Relaxed structures from a DFT study of Pt on Si's site in Si3N4 (P63/m)

They can include metastable forms and reference structures, such as a clean host or a free molecule. Learned potentials proposed many of the starting structures, and made any amorphous part.

A periodic cell (N48PtSi35), relaxed in HSE06:
84
Lattice="3.8028 -6.5866 5.8122 -7.6055 0 5.8122 -3.8028 -6.5866 -5.8122" pbc="T T T"
N -2.754 -8.783 -2.182
N -2.404 -4.549 -2.174
Si -4.046 -4.012 -2.18
N -6.314 -6.455 -2.12
N -1.038 -11.246 -0.828
N -1.499 -6.734 -0.762
Si -3.541 -9.323 -0.742
N -5.107 -8.558 -0.697
N -9.046 -6.763 -0.716
Si -6.26 -5.463 -0.71
Si -1.588 -5.004 -0.737
N -4.827 -4.479 -0.704
N -1.388 -1.983 -0.742
N 0.13 -8.409 0.624
N -2.552 -8.931 0.728
N -7.592 -8.766 0.732
Si -5.991 -8.111 0.735
Si -8.984 -7.717 0.727
Si -1.371 -7.59 0.705
N -2.416 -4.585 0.733
Si -4.03 -3.944 0.73
N -3.819 -2.234 0.712
Si -2.227 -1.57 0.725
Pt -0.468 -10.174 0.762
N -6.212 -6.396 0.75
Si -2.492 -12.142 2.206
Si -5.41 -11.66 2.179
N -3.811 -11.014 2.165
Si -3.549 -9.325 2.192
N -5.111 -8.546 2.168
N -9.036 -6.759 2.173
N -1.475 -6.759 2.193
Si -6.241 -5.436 2.189
Si 1.399 -5.405 2.195
Si -9.233 -5.013 2.165
Si -1.591 -5.026 2.191
N -7.609 -4.388 2.189
N -4.823 -4.433 2.188
N 0.007 -4.381 2.186
Si -7.369 -2.68 2.186
Si 0.223 -2.667 2.175
N -1.371 -1.979 2.19
N -1.024 -11.348 2.304
N -6.213 -11.164 3.621
N -0.033 -8.852 3.559
N -2.745 -8.818 3.624
Si 1.568 -8.157 3.601
Si -5.987 -8.103 3.63
Si -1.377 -7.761 3.622
Si -8.981 -7.719 3.614
N -6.206 -6.379 3.644
N 1.307 -6.441 3.588
N -2.425 -4.593 3.642
Si -4.017 -3.904 3.626
N -6.566 -2.174 3.638
N -3.799 -2.202 3.637
Si -5.17 -1.137 3.647
Si -7.816 -10.518 3.651
N -7.597 -8.778 3.653
Si -2.2 -1.557 3.66
Si -5.437 -11.609 5.104
N -3.814 -10.985 5.092
Si -3.557 -9.286 5.084
N -5.094 -8.498 5.058
N -1.426 -6.812 5.074
Si 1.322 -5.538 5.076
Si -6.2 -5.387 5.075
Si -1.61 -5.081 5.089
N -7.593 -4.372 5.093
N -4.811 -4.371 5.075
N -0.011 -4.428 5.093
Si -7.389 -2.655 5.083
N -6.219 -11.044 6.542
N -2.764 -8.783 6.54
Si -5.836 -7.969 6.512
Si -1.372 -7.753 6.538
N 1.298 -6.46 6.538
N -6.061 -6.273 6.536
N -2.441 -4.624 6.537
Si -4.016 -3.898 6.542
N -6.581 -2.163 6.538
N -5.128 -8.515 7.982
N -1.422 -6.799 7.99
N -4.814 -4.384 8.002

A periodic cell (N48PtSi35, charge -1, net moment 1 μB), relaxed in HSE06:
84
Lattice="3.8028 -6.5866 5.8122 -7.6055 0 5.8122 -3.8028 -6.5866 -5.8122" pbc="T T T"
N -2.765 -8.768 -2.182
N -2.383 -4.53 -2.162
Si -4.036 -4.023 -2.158
N -6.36 -6.473 -2.1
N -1.102 -11.119 -0.917
N -1.536 -6.727 -0.765
Si -3.529 -9.327 -0.732
N -5.107 -8.561 -0.696
N -9.054 -6.766 -0.719
Si -6.261 -5.463 -0.705
Si -1.586 -5.007 -0.728
N -4.823 -4.48 -0.676
N -1.386 -1.976 -0.747
N 0.12 -8.405 0.473
N -2.58 -8.917 0.744
N -7.591 -8.763 0.707
Si -5.989 -8.112 0.737
Si -8.984 -7.714 0.727
Si -1.344 -7.621 0.687
N -2.406 -4.574 0.743
Si -4.021 -3.938 0.741
N -3.812 -2.225 0.715
Si -2.221 -1.55 0.719
N -6.212 -6.396 0.758
Pt -0.455 -10.23 0.893
Si -2.488 -12.147 2.222
Si -5.409 -11.655 2.185
N -3.809 -11.014 2.173
Si -3.55 -9.319 2.189
N -5.115 -8.545 2.172
N -9.028 -6.762 2.176
N -1.47 -6.769 2.182
Si -6.235 -5.436 2.196
Si 1.414 -5.406 2.194
Si -9.22 -5.019 2.177
Si -1.58 -5.039 2.192
N -7.597 -4.386 2.2
N -4.815 -4.437 2.191
N 0.014 -4.382 2.19
Si -7.379 -2.676 2.182
Si 0.221 -2.666 2.18
N -1.374 -1.973 2.189
N -1.01 -11.429 2.409
N -6.22 -11.161 3.624
Si -7.828 -10.489 3.629
N -0.032 -8.854 3.568
N -7.596 -8.76 3.595
N -2.742 -8.822 3.625
Si 1.565 -8.154 3.589
Si -5.992 -8.104 3.636
Si -1.374 -7.763 3.612
Si -8.983 -7.716 3.619
N -6.198 -6.376 3.649
N 1.309 -6.442 3.585
N -2.421 -4.6 3.641
Si -4.011 -3.913 3.625
N -6.57 -2.17 3.636
N -3.802 -2.213 3.629
Si -5.168 -1.138 3.646
Si -2.204 -1.561 3.666
Si -5.449 -11.607 5.115
N -3.815 -10.986 5.098
Si -3.557 -9.286 5.083
N -5.085 -8.502 5.053
N -1.432 -6.816 5.071
Si 1.355 -5.497 5.059
Si -6.198 -5.394 5.084
Si -1.604 -5.085 5.09
N -7.588 -4.373 5.101
N -4.809 -4.376 5.067
N -0.019 -4.429 5.094
Si -7.39 -2.654 5.082
N -2.76 -8.786 6.541
Si -5.895 -7.993 6.492
Si -1.373 -7.752 6.535
N 1.32 -6.439 6.528
N -6.059 -6.28 6.538
N -2.436 -4.623 6.536
Si -4.011 -3.895 6.527
N -6.585 -2.159 6.539
N -6.212 -11.091 6.567
N -5.14 -8.524 7.967
N -1.423 -6.798 7.987
N -4.808 -4.374 7.968

A periodic cell (N48PtSi35, charge -2), relaxed in HSE06:
84
Lattice="3.8028 -6.5866 5.8122 -7.6055 0 5.8122 -3.8028 -6.5866 -5.8122" pbc="T T T"
N -2.792 -8.72 -2.186
N -2.339 -4.529 -2.16
Si -3.992 -4.009 -2.241
N -6.426 -6.478 -2.098
N -1.213 -10.983 -0.96
N -1.486 -6.73 -0.751
Si -3.539 -9.306 -0.731
N -5.135 -8.556 -0.712
N -9.052 -6.762 -0.721
Si -6.231 -5.444 -0.727
Si -1.568 -5.014 -0.721
N -4.795 -4.463 -0.71
N -1.376 -1.959 -0.744
N 0.101 -8.482 0.523
N -2.692 -8.812 0.739
N -7.597 -8.75 0.694
Si -5.995 -8.099 0.727
Si -8.985 -7.698 0.731
Si -1.342 -7.666 0.696
N -6.194 -6.38 0.745
N -2.395 -4.569 0.74
Si -4.009 -3.93 0.712
N -3.813 -2.215 0.723
Si -2.228 -1.529 0.708
Pt -0.348 -10.349 1.056
Si -2.511 -12.158 2.211
Si -5.415 -11.637 2.19
N -3.81 -10.993 2.172
Si -3.57 -9.285 2.176
N -5.146 -8.545 2.175
N -9 -6.758 2.184
N -1.454 -6.766 2.183
Si -6.206 -5.43 2.189
Si 1.419 -5.393 2.193
Si -9.163 -5.015 2.187
Si -1.573 -5.041 2.189
N -7.55 -4.373 2.219
N -4.792 -4.438 2.171
N 0.015 -4.364 2.192
Si -7.376 -2.661 2.184
Si 0.212 -2.644 2.183
N -1.385 -1.955 2.181
N -0.977 -11.595 2.458
N -6.234 -11.163 3.635
Si -7.853 -10.474 3.638
N -2.752 -8.797 3.615
N -0.026 -8.82 3.639
N -7.598 -8.749 3.586
Si -6.003 -8.1 3.639
Si 1.562 -8.133 3.596
Si -1.369 -7.75 3.618
Si -8.98 -7.711 3.629
N -6.18 -6.368 3.645
N 1.314 -6.426 3.583
N -2.424 -4.599 3.633
Si -4.009 -3.913 3.611
N -6.569 -2.152 3.637
N -3.812 -2.216 3.617
Si -5.162 -1.127 3.644
Si -2.222 -1.553 3.659
Si 1.348 -5.444 5.042
Si -5.417 -11.601 5.111
N -3.788 -10.972 5.077
Si -3.56 -9.27 5.078
N -5.097 -8.498 5.059
N -1.453 -6.8 5.075
Si -6.193 -5.394 5.085
Si -1.616 -5.072 5.091
N -7.574 -4.361 5.108
N -4.804 -4.374 5.057
N -0.05 -4.407 5.094
Si -7.387 -2.642 5.084
N -2.761 -8.771 6.539
Si -5.934 -8.013 6.505
Si -1.372 -7.74 6.533
N 1.29 -6.424 6.501
N -6.079 -6.286 6.536
N -2.442 -4.61 6.539
Si -4.012 -3.881 6.518
N -6.587 -2.14 6.543
N -6.1 -11.095 6.575
N -4.804 -4.362 7.947
N -5.138 -8.514 7.977
N -1.425 -6.783 7.985

A periodic cell (N48PtSi35, charge -3, net moment 1 μB), relaxed in HSE06:
84
Lattice="3.8028 -6.5866 5.8122 -7.6055 0 5.8122 -3.8028 -6.5866 -5.8122" pbc="T T T"
N -2.859 -8.591 -2.239
N -6.241 -6.447 -2.151
N -2.363 -4.585 -2.165
N -1.762 -10.558 -1.059
Si -3.37 -9.441 -0.766
N -5.112 -8.622 -0.73
N -8.982 -6.791 -0.738
N -1.411 -6.769 -0.722
Si -6.163 -5.453 -0.736
Si -1.566 -5.059 -0.715
N -4.746 -4.459 -0.683
N -1.357 -1.974 -0.726
Pt -0.229 -10.776 0.282
N -7.575 -8.777 0.714
N -2.795 -8.721 0.739
N 0.033 -8.682 0.705
Si -5.95 -8.141 0.698
Si -1.352 -7.757 0.728
Si -8.943 -7.715 0.727
N -6.151 -6.4 0.735
Si -3.973 -3.932 0.742
N -3.791 -2.214 0.723
Si -2.211 -1.512 0.719
N -2.379 -4.604 0.753
N -3.817 -11 2.145
Si -2.411 -12.026 2.213
Si -5.401 -11.667 2.168
Si -3.571 -9.288 2.159
N -5.164 -8.575 2.186
N -8.949 -6.776 2.181
N -1.397 -6.785 2.194
Si -6.175 -5.455 2.19
Si 1.438 -5.399 2.22
Si -1.558 -5.068 2.205
Si -9.114 -5.05 2.201
N -4.791 -4.419 2.184
N 0.029 -4.365 2.223
Si -7.369 -2.683 2.192
Si 0.217 -2.632 2.172
N -1.392 -1.991 2.16
N -7.512 -4.393 2.257
N -1.091 -11.068 2.364
N -6.194 -11.203 3.605
Si -0.194 -10.541 3.619
N -2.784 -8.761 3.62
N -7.599 -8.74 3.611
Si -6.003 -8.121 3.639
Si 1.595 -8.128 3.625
Si -1.368 -7.776 3.616
Si -8.981 -7.716 3.629
N 1.4 -6.41 3.64
N -2.478 -4.667 3.625
Si -4.022 -3.911 3.642
N -6.556 -2.167 3.641
N -3.783 -2.215 3.626
Si -5.143 -1.151 3.634
N 0.014 -8.805 3.655
N -6.139 -6.383 3.655
Si -2.167 -1.561 3.667
Si -7.835 -10.461 3.812
N -3.714 -10.987 5.028
Si -5.342 -11.627 5.077
Si -3.57 -9.278 5.073
N -5.137 -8.546 5.086
N -1.458 -6.846 5.083
Si -6.197 -5.432 5.113
Si 1.216 -5.426 5.067
Si -1.724 -5.133 5.101
N -0.201 -4.474 5.131
N -7.575 -4.383 5.121
N -4.823 -4.38 5.101
Si -7.37 -2.665 5.09
N -2.768 -8.792 6.543
Si -6.012 -8.114 6.542
Si -1.373 -7.773 6.537
N 1.377 -6.388 6.528
N -6.566 -2.144 6.532
N -5.924 -11.14 6.568
N -6.121 -6.351 6.568
N -2.508 -4.691 6.556
Si -4.03 -3.9 6.587
N -5.132 -8.539 8.003
N -1.398 -6.816 7.978
N -4.785 -4.385 8.038

A periodic cell (N48PtSi35, charge -4), relaxed in HSE06:
84
Lattice="3.8028 -6.5866 5.8122 -7.6055 0 5.8122 -3.8028 -6.5866 -5.8122" pbc="T T T"
N -2.888 -8.528 -2.254
N -2.367 -4.588 -2.173
N -6.255 -6.454 -2.135
N -1.788 -10.426 -1.184
Si -3.334 -9.443 -0.775
N -5.113 -8.631 -0.724
N -8.976 -6.802 -0.749
N -1.406 -6.764 -0.723
Si -6.185 -5.456 -0.73
Si -1.565 -5.061 -0.723
N -4.757 -4.473 -0.697
N -1.371 -1.976 -0.715
Pt -0.384 -10.998 0.164
N -7.57 -8.778 0.709
N -2.789 -8.708 0.743
Si -5.943 -8.141 0.703
Si -1.327 -7.756 0.74
Si -8.941 -7.715 0.724
N -6.158 -6.4 0.741
N -2.379 -4.606 0.75
Si -3.984 -3.956 0.734
N -3.815 -2.247 0.725
Si -2.241 -1.536 0.734
N 0.047 -8.633 0.76
Si -2.416 -12.053 2.212
Si -5.38 -11.657 2.166
N -3.798 -10.996 2.163
Si -3.56 -9.285 2.157
N -5.151 -8.56 2.191
N -8.93 -6.777 2.177
N -1.421 -6.771 2.209
Si -6.196 -5.453 2.195
Si 1.456 -5.383 2.244
Si -9.152 -5.055 2.169
Si -1.546 -5.058 2.209
N -7.542 -4.391 2.229
N -4.789 -4.442 2.188
N 0.04 -4.352 2.225
Si -7.381 -2.679 2.191
Si 0.212 -2.617 2.174
N -1.407 -2.013 2.167
N -1.072 -11.117 2.34
N -6.16 -11.164 3.588
Si -0.2 -10.545 3.597
N -2.778 -8.773 3.628
N -7.581 -8.73 3.605
Si -5.994 -8.112 3.647
Si 1.59 -8.108 3.631
Si -1.371 -7.77 3.622
Si -8.974 -7.714 3.63
N -2.442 -4.642 3.64
Si -4.004 -3.919 3.639
N -6.562 -2.174 3.641
N -3.786 -2.221 3.616
Si -5.148 -1.158 3.628
N 0.009 -8.804 3.663
N -6.143 -6.37 3.665
N 1.427 -6.391 3.66
Si -2.17 -1.566 3.676
Si -7.828 -10.459 3.786
Si -5.377 -11.64 5.074
N -3.74 -10.989 5.058
Si -3.579 -9.278 5.081
N -5.134 -8.527 5.098
N -1.47 -6.846 5.086
Si -6.189 -5.419 5.125
Si 1.393 -5.395 5.132
Si -1.653 -5.12 5.108
N -7.575 -4.375 5.116
N -4.808 -4.376 5.093
Si -7.382 -2.656 5.092
N -0.122 -4.492 5.177
N -6.035 -11.216 6.545
N -2.769 -8.794 6.548
Si -1.369 -7.771 6.537
N -2.473 -4.674 6.547
N -6.569 -2.138 6.53
Si -6.029 -8.086 6.557
N 1.26 -6.452 6.584
N -6.082 -6.314 6.58
Si -4.004 -3.905 6.574
N -5.134 -8.532 8.01
N -1.418 -6.815 7.982
N -4.754 -4.387 8.019

A periodic cell (N48PtSi35, net moment 2 μB), relaxed in HSE06:
84
Lattice="3.8028 -6.5866 5.8122 -7.6055 0 5.8122 -3.8028 -6.5866 -5.8122" pbc="T T T"
N -2.762 -8.771 -2.182
N -2.392 -4.554 -2.156
N -6.305 -6.447 -2.119
Si -4.019 -3.977 -2.119
N -1.097 -11.126 -0.953
Si -3.545 -9.32 -0.74
N -5.111 -8.554 -0.7
N -9.041 -6.772 -0.723
N -1.487 -6.745 -0.749
Si -6.249 -5.454 -0.704
Si -1.58 -5.016 -0.719
N -4.824 -4.458 -0.668
N -1.379 -1.971 -0.74
N 0.087 -8.489 0.62
N -2.588 -8.931 0.736
N -7.59 -8.766 0.715
Si -5.99 -8.109 0.733
Si -8.981 -7.72 0.726
Si -1.382 -7.628 0.71
N -2.41 -4.583 0.742
N -3.805 -2.213 0.721
Si -2.213 -1.54 0.723
Pt -0.43 -10.313 0.809
N -6.209 -6.393 0.751
Si -4.017 -3.925 0.751
Si -2.495 -12.118 2.218
Si -5.411 -11.66 2.171
N -3.816 -11.008 2.17
Si -3.558 -9.315 2.193
N -5.118 -8.544 2.169
N -9.028 -6.768 2.178
N -1.474 -6.769 2.19
Si -6.231 -5.436 2.19
Si 1.398 -5.411 2.18
Si -9.211 -5.033 2.192
Si -1.585 -5.035 2.193
N -7.602 -4.389 2.191
N -4.821 -4.425 2.193
N 0.01 -4.381 2.186
Si -7.372 -2.679 2.185
Si 0.223 -2.665 2.176
N -1.367 -1.968 2.187
N -1.04 -11.29 2.412
N -6.219 -11.169 3.612
Si -7.817 -10.496 3.584
N -7.593 -8.767 3.619
N -2.753 -8.81 3.63
N -0.023 -8.831 3.59
Si -5.99 -8.102 3.627
Si 1.573 -8.145 3.605
Si -1.379 -7.757 3.625
Si -8.981 -7.724 3.621
N -6.199 -6.379 3.641
N 1.317 -6.435 3.581
N -2.424 -4.596 3.639
Si -4.013 -3.907 3.626
N -6.568 -2.173 3.635
N -3.795 -2.204 3.635
Si -5.168 -1.143 3.64
Si -2.197 -1.553 3.659
Si 1.332 -5.496 5.047
Si -5.43 -11.625 5.085
N -3.815 -10.984 5.095
Si -3.565 -9.281 5.087
N -5.116 -8.519 5.065
N -1.426 -6.809 5.077
Si -6.204 -5.4 5.074
Si -1.61 -5.081 5.086
N -7.588 -4.374 5.096
N -4.813 -4.385 5.064
N -0.022 -4.423 5.089
Si -7.387 -2.655 5.083
N -2.767 -8.78 6.541
Si -5.887 -8.012 6.518
Si -1.374 -7.751 6.537
N 1.356 -6.415 6.53
N -6.111 -6.311 6.526
N -2.438 -4.621 6.53
Si -4.012 -3.896 6.513
N -6.581 -2.16 6.538
N -6.218 -11.125 6.554
N -4.816 -4.388 7.946
N -5.142 -8.536 7.981
N -1.414 -6.797 7.987

A periodic cell (N48PtSi35, charge +2), relaxed in DD-RSH-CAM:
84
Lattice="3.8028 -6.5866 5.8122 -7.6055 0 5.8122 -3.8028 -6.5866 -5.8122" pbc="T T T"
N -2.766 -8.794 -2.18
N -6.227 -6.404 -2.152
N -2.405 -4.584 -2.154
Si -3.988 -3.934 -2.092
N -1.026 -11.152 -0.876
Si -3.583 -9.307 -0.752
N -5.132 -8.545 -0.706
N -9.038 -6.786 -0.722
N -1.466 -6.769 -0.739
Si -6.238 -5.444 -0.705
Si -1.578 -5.029 -0.708
N -4.828 -4.432 -0.687
N -1.381 -1.974 -0.731
Pt -0.41 -10.328 0.73
N -2.617 -8.941 0.729
N -7.597 -8.774 0.734
N 0.025 -8.577 0.711
Si -6.005 -8.104 0.729
Si -8.989 -7.74 0.725
Si -1.469 -7.616 0.726
N -6.209 -6.386 0.739
N -2.424 -4.602 0.74
N -3.806 -2.209 0.718
Si -2.214 -1.546 0.729
Si -4.019 -3.919 0.755
Si -2.515 -12.097 2.199
N -3.822 -11.002 2.169
Si -3.587 -9.309 2.204
N -5.137 -8.542 2.17
N -9.041 -6.784 2.179
N -1.469 -6.776 2.196
Si -6.23 -5.434 2.182
Si 1.376 -5.41 2.178
Si -9.2 -5.062 2.217
Si -1.598 -5.033 2.196
N -7.618 -4.394 2.175
N -4.832 -4.412 2.192
N -0.002 -4.387 2.184
Si -7.376 -2.684 2.186
Si 0.213 -2.671 2.172
N -1.371 -1.97 2.186
N -1.019 -11.177 2.329
Si -7.78 -10.5 3.548
N -6.215 -11.19 3.602
N -2.768 -8.808 3.633
N -0.012 -8.806 3.581
Si -5.997 -8.092 3.623
Si 1.591 -8.127 3.628
Si -1.394 -7.757 3.638
Si -8.998 -7.742 3.622
N -6.211 -6.379 3.633
N 1.368 -6.403 3.607
N -2.433 -4.602 3.639
Si -4.019 -3.903 3.632
N -6.58 -2.181 3.634
N -3.796 -2.193 3.645
Si -2.198 -1.541 3.647
Si -5.182 -1.157 3.636
N -7.599 -8.782 3.658
Si -5.404 -11.658 5.048
N -3.819 -10.987 5.094
Si -3.577 -9.28 5.091
N -5.151 -8.54 5.073
N -1.412 -6.809 5.08
Si 1.285 -5.503 5.071
Si -6.218 -5.407 5.066
Si -1.623 -5.085 5.082
N -7.597 -4.382 5.093
N -4.822 -4.4 5.075
N -0.027 -4.415 5.089
Si -7.391 -2.664 5.085
N -6.239 -11.143 6.538
N -2.784 -8.776 6.54
Si -5.861 -8.019 6.532
Si -1.38 -7.757 6.538
N 1.374 -6.403 6.538
N -6.18 -6.349 6.53
N -2.442 -4.627 6.528
Si -4.014 -3.901 6.513
N -6.585 -2.175 6.538
N -5.158 -8.546 7.991
N -1.403 -6.805 7.987
Si -1.609 -5.091 7.965
N -4.822 -4.41 7.959

A periodic cell (N48PtSi35, charge +1, net moment 1 μB), relaxed in DD-RSH-CAM:
84
Lattice="3.8028 -6.5866 5.8122 -7.6055 0 5.8122 -3.8028 -6.5866 -5.8122" pbc="T T T"
N -2.763 -8.782 -2.181
N -2.406 -4.567 -2.164
N -6.27 -6.425 -2.134
Si -4.017 -3.968 -2.131
N -1.039 -11.18 -0.854
Si -3.564 -9.311 -0.748
N -5.122 -8.547 -0.7
N -9.041 -6.773 -0.72
N -1.477 -6.749 -0.75
Si -6.248 -5.448 -0.706
Si -1.583 -5.015 -0.722
N -4.826 -4.449 -0.692
N -1.387 -1.972 -0.736
N -2.581 -8.934 0.728
N -7.594 -8.766 0.733
N 0.084 -8.487 0.666
Si -5.999 -8.101 0.733
Si -8.988 -7.726 0.725
Si -1.413 -7.603 0.716
N -6.21 -6.384 0.746
N -2.418 -4.592 0.737
Si -4.021 -3.926 0.744
N -3.812 -2.216 0.716
Si -2.222 -1.549 0.728
Pt -0.43 -10.254 0.752
Si -2.507 -12.112 2.207
Si -5.412 -11.668 2.167
N -3.821 -11.004 2.168
Si -3.569 -9.313 2.198
N -5.125 -8.539 2.168
N -9.038 -6.769 2.176
N -1.468 -6.766 2.194
Si -6.234 -5.427 2.186
Si 1.388 -5.401 2.185
Si -9.215 -5.035 2.19
Si -1.593 -5.028 2.193
N -7.614 -4.385 2.183
N -4.825 -4.416 2.191
N 0.003 -4.379 2.186
Si -7.376 -2.676 2.186
Si 0.214 -2.664 2.174
N -1.374 -1.969 2.188
N -1.036 -11.251 2.328
N -6.216 -11.177 3.613
Si -7.797 -10.503 3.595
N -2.759 -8.808 3.629
N -0.022 -8.825 3.57
Si -5.991 -8.089 3.626
Si 1.579 -8.133 3.614
Si -1.386 -7.757 3.63
Si -8.99 -7.727 3.618
N -6.206 -6.371 3.639
N 1.341 -6.413 3.599
N -2.428 -4.596 3.64
Si -4.015 -3.899 3.63
N -6.577 -2.173 3.636
N -3.797 -2.194 3.642
Si -5.178 -1.146 3.641
N -7.597 -8.774 3.654
Si -2.201 -1.542 3.655
Si -5.418 -11.631 5.077
N -3.815 -10.981 5.092
Si -3.571 -9.277 5.088
N -5.125 -8.512 5.066
N -1.418 -6.809 5.078
Si 1.305 -5.511 5.073
Si -6.208 -5.389 5.071
Si -1.616 -5.082 5.085
N -7.596 -4.371 5.091
N -4.815 -4.38 5.075
N -0.02 -4.416 5.092
Si -7.393 -2.654 5.084
N -6.221 -11.089 6.539
N -2.777 -8.774 6.54
Si -5.853 -7.986 6.522
Si -1.379 -7.753 6.538
N 1.342 -6.422 6.539
N -6.124 -6.303 6.531
N -2.441 -4.624 6.533
Si -4.012 -3.895 6.526
N -6.586 -2.164 6.538
N -5.146 -8.523 7.986
N -1.412 -6.8 7.988
N -4.817 -4.391 7.978

A periodic cell (N48PtSi35), relaxed in DD-RSH-CAM:
84
Lattice="3.8028 -6.5866 5.8122 -7.6055 0 5.8122 -3.8028 -6.5866 -5.8122" pbc="T T T"
N -2.761 -8.782 -2.182
N -2.404 -4.558 -2.174
Si -4.042 -4.01 -2.175
N -6.31 -6.451 -2.118
N -1.04 -11.227 -0.828
N -1.494 -6.74 -0.761
Si -3.547 -9.321 -0.742
N -5.115 -8.558 -0.697
N -9.045 -6.77 -0.717
Si -6.256 -5.459 -0.709
Si -1.586 -5.011 -0.737
N -4.823 -4.474 -0.701
N -1.392 -1.98 -0.742
N 0.13 -8.412 0.62
N -2.56 -8.927 0.728
N -7.593 -8.768 0.731
Si -5.995 -8.107 0.736
Si -8.987 -7.723 0.726
Si -1.368 -7.598 0.704
N -2.413 -4.59 0.733
Si -4.024 -3.942 0.732
N -3.818 -2.232 0.713
Si -2.229 -1.563 0.725
Pt -0.452 -10.182 0.764
N -6.21 -6.391 0.751
Si -2.49 -12.136 2.21
Si -5.408 -11.667 2.178
N -3.813 -11.015 2.168
Si -3.555 -9.324 2.192
N -5.117 -8.546 2.169
N -9.035 -6.766 2.173
N -1.469 -6.765 2.191
Si -6.237 -5.431 2.189
Si 1.401 -5.4 2.193
Si -9.227 -5.021 2.167
Si -1.588 -5.032 2.19
N -7.608 -4.387 2.19
N -4.818 -4.43 2.188
N 0.007 -4.381 2.186
Si -7.376 -2.679 2.184
Si 0.216 -2.667 2.175
N -1.376 -1.977 2.189
N -1.03 -11.334 2.311
N -6.213 -11.173 3.622
Si -7.811 -10.517 3.646
N -0.031 -8.851 3.561
N -2.752 -8.816 3.624
Si -5.99 -8.098 3.631
Si 1.567 -8.149 3.6
Si -1.38 -7.765 3.621
Si -8.985 -7.725 3.615
N -6.202 -6.373 3.644
N 1.316 -6.432 3.59
N -2.422 -4.598 3.641
Si -4.01 -3.905 3.627
N -6.573 -2.175 3.637
N -3.799 -2.203 3.637
Si -5.174 -1.144 3.646
N -7.597 -8.778 3.651
Si -2.204 -1.552 3.66
Si -5.431 -11.616 5.102
N -3.812 -10.985 5.091
Si -3.564 -9.284 5.084
N -5.1 -8.497 5.059
N -1.424 -6.817 5.074
Si 1.325 -5.529 5.076
Si -6.197 -5.382 5.075
Si -1.607 -5.086 5.088
N -7.594 -4.372 5.091
N -4.806 -4.371 5.075
N -0.011 -4.427 5.093
Si -7.395 -2.655 5.082
N -6.209 -11.056 6.542
N -2.77 -8.783 6.539
Si -5.844 -7.964 6.511
Si -1.376 -7.758 6.537
N 1.306 -6.452 6.539
N -6.064 -6.269 6.535
N -2.437 -4.629 6.537
Si -4.01 -3.899 6.54
N -6.587 -2.165 6.538
N -5.134 -8.512 7.981
N -1.421 -6.805 7.989
N -4.809 -4.383 8

A periodic cell (N48PtSi35, charge -1, net moment 1 μB), relaxed in DD-RSH-CAM:
84
Lattice="3.8028 -6.5866 5.8122 -7.6055 0 5.8122 -3.8028 -6.5866 -5.8122" pbc="T T T"
N -2.773 -8.766 -2.183
N -2.383 -4.543 -2.162
N -6.352 -6.467 -2.1
Si -4.032 -4.024 -2.148
N -1.108 -11.1 -0.919
N -1.527 -6.732 -0.765
Si -3.537 -9.324 -0.733
N -5.117 -8.561 -0.697
N -9.049 -6.774 -0.72
Si -6.257 -5.459 -0.703
Si -1.583 -5.015 -0.729
N -4.818 -4.476 -0.67
N -1.391 -1.974 -0.747
N 0.117 -8.409 0.472
N -2.593 -8.908 0.744
N -7.592 -8.766 0.708
Si -5.993 -8.109 0.737
Si -8.987 -7.72 0.727
Si -1.344 -7.627 0.686
N -2.403 -4.58 0.743
Si -4.014 -3.936 0.744
N -3.812 -2.223 0.715
Si -2.224 -1.542 0.718
N -6.209 -6.392 0.759
Pt -0.428 -10.241 0.899
Si -2.486 -12.138 2.226
Si -5.408 -11.661 2.185
N -3.812 -11.013 2.175
Si -3.557 -9.317 2.189
N -5.123 -8.546 2.172
N -9.025 -6.771 2.177
N -1.464 -6.773 2.18
Si -6.229 -5.431 2.196
Si 1.416 -5.401 2.191
Si -9.211 -5.029 2.179
Si -1.577 -5.044 2.192
N -7.593 -4.386 2.202
N -4.809 -4.434 2.193
N 0.014 -4.38 2.189
Si -7.386 -2.675 2.181
Si 0.214 -2.664 2.18
N -1.379 -1.97 2.188
N -1.018 -11.409 2.417
N -6.22 -11.171 3.625
Si -7.826 -10.49 3.626
N -0.032 -8.855 3.563
N -7.596 -8.762 3.595
N -2.751 -8.817 3.625
Si -5.997 -8.1 3.636
Si 1.562 -8.147 3.588
Si -1.378 -7.767 3.61
Si -8.985 -7.723 3.62
N -6.194 -6.371 3.649
N 1.316 -6.435 3.586
N -2.418 -4.606 3.64
Si -4.005 -3.913 3.627
N -6.578 -2.17 3.635
N -3.802 -2.213 3.63
Si -5.172 -1.145 3.644
Si -2.209 -1.557 3.665
Si -5.44 -11.616 5.113
N -3.811 -10.985 5.095
Si -3.565 -9.284 5.082
N -5.094 -8.502 5.054
N -1.429 -6.82 5.07
Si 1.358 -5.486 5.057
Si -6.195 -5.389 5.083
Si -1.601 -5.089 5.089
N -7.588 -4.372 5.099
N -4.804 -4.376 5.068
N -0.02 -4.426 5.093
Si -7.397 -2.653 5.082
N -2.767 -8.785 6.54
Si -5.904 -7.988 6.491
Si -1.377 -7.756 6.535
N 1.329 -6.429 6.528
N -6.064 -6.276 6.536
N -2.433 -4.63 6.535
Si -4.005 -3.897 6.527
N -6.591 -2.16 6.539
N -6.194 -11.107 6.568
N -5.148 -8.523 7.965
N -1.422 -6.803 7.987
N -4.804 -4.375 7.966
